Relaxed structures: HfPd4Al3

In HfPd4Al3, every Al atom was replaced by Ga, In or Sn. Each began in the structure of HfPd4Al3, and the atoms and the lattice relaxed within its symmetry.

HfPd4Al3 (R-3m), relaxed in WC (GPAW):
{"group": "R-3m", "cell": {"a": 4.406, "c": 21.739}, "sites": [["Al", "3b", 0, 0, 0.5], ["Al", "6c", 0, 0, 0.25], ["Hf", "3a", 0, 0, 0], ["Pd", "6c", 0, 0, 0.1277], ["Pd", "6c", 0, 0, 0.3823]]}

HfPd4Al3 (R-3m), relaxed in LAK (VASP):
{"group": "R-3m", "cell": {"a": 4.476, "c": 22.017}, "sites": [["Al", "3b", 0, 0, 0.5], ["Al", "6c", 0, 0, 0.2496], ["Hf", "3a", 0, 0, 0], ["Pd", "6c", 0, 0, 0.1273], ["Pd", "6c", 0, 0, 0.3814]]}

HfPd4Al3 (R-3m), relaxed in r2SCAN-L (VASP):
{"group": "R-3m", "cell": {"a": 4.425, "c": 21.809}, "sites": [["Al", "3b", 0, 0, 0.5], ["Al", "6c", 0, 0, 0.2496], ["Hf", "3a", 0, 0, 0], ["Pd", "6c", 0, 0, 0.1278], ["Pd", "6c", 0, 0, 0.3819]]}

HfPd4Ga3 (R-3m), unstable to distortion according to a learned potential, relaxed in PBEsol (VASP):
{"group": "R-3m", "cell": {"a": 4.415, "c": 21.576}, "sites": [["Ga", "3b", 0, 0, 0.5], ["Ga", "6c", 0, 0, 0.2556], ["Hf", "3a", 0, 0, 0], ["Pd", "6c", 0, 0, 0.1285], ["Pd", "6c", 0, 0, 0.3844]]}

HfPd4Ga3 (R-3m), unstable to distortion according to a learned potential, relaxed in WC (GPAW):
{"group": "R-3m", "cell": {"a": 4.426, "c": 21.671}, "sites": [["Ga", "3b", 0, 0, 0.5], ["Ga", "6c", 0, 0, 0.2558], ["Hf", "3a", 0, 0, 0], ["Pd", "6c", 0, 0, 0.1287], ["Pd", "6c", 0, 0, 0.3849]]}

HfPd4In3 (R-3m), relaxed in PBEsol (VASP):
{"group": "R-3m", "cell": {"a": 4.609, "c": 22.446}, "sites": [["Hf", "3a", 0, 0, 0], ["In", "3b", 0, 0, 0.5], ["In", "6c", 0, 0, 0.2505], ["Pd", "6c", 0, 0, 0.1235], ["Pd", "6c", 0, 0, 0.3729]]}

HfPd4In3 (R-3m), relaxed in WC (GPAW):
{"group": "R-3m", "cell": {"a": 4.617, "c": 22.489}, "sites": [["Hf", "3a", 0, 0, 0], ["In", "3b", 0, 0, 0.5], ["In", "6c", 0, 0, 0.2507], ["Pd", "6c", 0, 0, 0.1237], ["Pd", "6c", 0, 0, 0.3734]]}

HfPd4Sn3 (R-3m), unstable to distortion according to a learned potential, relaxed in PBEsol (VASP):
{"group": "R-3m", "cell": {"a": 4.569, "c": 23.99}, "sites": [["Hf", "3a", 0, 0, 0], ["Pd", "6c", 0, 0, 0.1159], ["Pd", "6c", 0, 0, 0.3785], ["Sn", "3b", 0, 0, 0.5], ["Sn", "6c", 0, 0, 0.2593]]}

HfPd4Sn3 (R-3m), unstable to distortion according to a learned potential, relaxed in WC (GPAW):
{"group": "R-3m", "cell": {"a": 4.575, "c": 24.056}, "sites": [["Hf", "3a", 0, 0, 0], ["Pd", "6c", 0, 0, 0.1166], ["Pd", "6c", 0, 0, 0.3794], ["Sn", "3b", 0, 0, 0.5], ["Sn", "6c", 0, 0, 0.2597]]}

HfPd4Sn3 (R-3m), unstable to distortion according to a learned potential, relaxed in LAK (VASP):
{"group": "R-3m", "cell": {"a": 4.685, "c": 25.028}, "sites": [["Hf", "3a", 0, 0, 0], ["Pd", "6c", 0, 0, 0.1129], ["Pd", "6c", 0, 0, 0.3775], ["Sn", "3b", 0, 0, 0.5], ["Sn", "6c", 0, 0, 0.2621]]}

HfPd4Sn3 (R-3m), unstable to distortion according to a learned potential, relaxed in r2SCAN-L (VASP):
{"group": "R-3m", "cell": {"a": 4.619, "c": 24.578}, "sites": [["Hf", "3a", 0, 0, 0], ["Pd", "6c", 0, 0, 0.1135], ["Pd", "6c", 0, 0, 0.3752], ["Sn", "3b", 0, 0, 0.5], ["Sn", "6c", 0, 0, 0.259]]}

HfPd4Sn3 (R-3m), held on the lattice of HfPd4Al3, relaxed in r2SCAN (VASP):
{"group": "R-3m", "cell": {"a": 4.413, "c": 21.721}, "sites": [["Hf", "3a", 0, 0, 0], ["Pd", "6c", 0, 0, 0.1253], ["Pd", "6c", 0, 0, 0.3781], ["Sn", "3b", 0, 0, 0.5], ["Sn", "6c", 0, 0, 0.2547]]}

HfPd4Sn3 (R-3m), held on the lattice of HfPd4Al3, relaxed in PBEsol (VASP):
{"group": "R-3m", "cell": {"a": 4.399, "c": 21.604}, "sites": [["Hf", "3a", 0, 0, 0], ["Pd", "6c", 0, 0, 0.1252], ["Pd", "6c", 0, 0, 0.378], ["Sn", "3b", 0, 0, 0.5], ["Sn", "6c", 0, 0, 0.2546]]}

HfPd4Sn3 (R-3m), held on the lattice of HfPd4Al3, relaxed in WC (GPAW):
{"group": "R-3m", "cell": {"a": 4.406, "c": 21.739}, "sites": [["Hf", "3a", 0, 0, 0], ["Pd", "6c", 0, 0, 0.1256], ["Pd", "6c", 0, 0, 0.3784], ["Sn", "3b", 0, 0, 0.5], ["Sn", "6c", 0, 0, 0.2549]]}
